Crystal record: Mn2AsP2 (P63/mmc)

Mn2AsP2 was derived from Cr2SbP2 (P63/mmc; itself made from Ni2SbTe2 by substitution) by replacing Cr by Mn, then replacing Sb by As.

Method
rev-vdW-DF2: plane-wave DFT (VASP), gave the structure

Computing times, on virtual CPUs of a shared server
Method | k-points | One run
rev-vdW-DF2 (VASP) | 12×12×2 | 2.2 min on 4 CPUs
One run is the wall time to compute the 10-atom cell from scratch, at fixed geometry with those k-points, plus any analysis of its bands, orbitals and charges, which differs between methods.

The density of states is a broadened average over interpolated bands, and can be 20% or more from the value at the Fermi level itself. The properties listed below are for a state with no moment on Mn. The formation energy's elemental references include antiferromagnetic fcc Mn and orthorhombic P.

Structure
data_Mn2AsP2
_symmetry_space_group_name_H-M 'P63/mmc'
_symmetry_Int_Tables_number 194
_cell_length_a 2.976
_cell_length_b 2.976
_cell_length_c 16.843
_cell_angle_alpha 90
_cell_angle_beta 90
_cell_angle_gamma 120
loop_
_atom_site_label
_atom_site_fract_x
_atom_site_fract_y
_atom_site_fract_z
P1 0.6667 0.3333 0.0586
Mn1 0 0 0.1456
As1 0.3333 0.6667 0.25

Properties
Method | Formation energy (eV/atom) | Volume per atom (Å³) | Density of states at E_F (states/eV per atom)
rev-vdW-DF2 | −0.167 | 12.91 | 0.73

It has no band gap in rev-vdW-DF2, and the states at the Fermi level are mainly Mn d.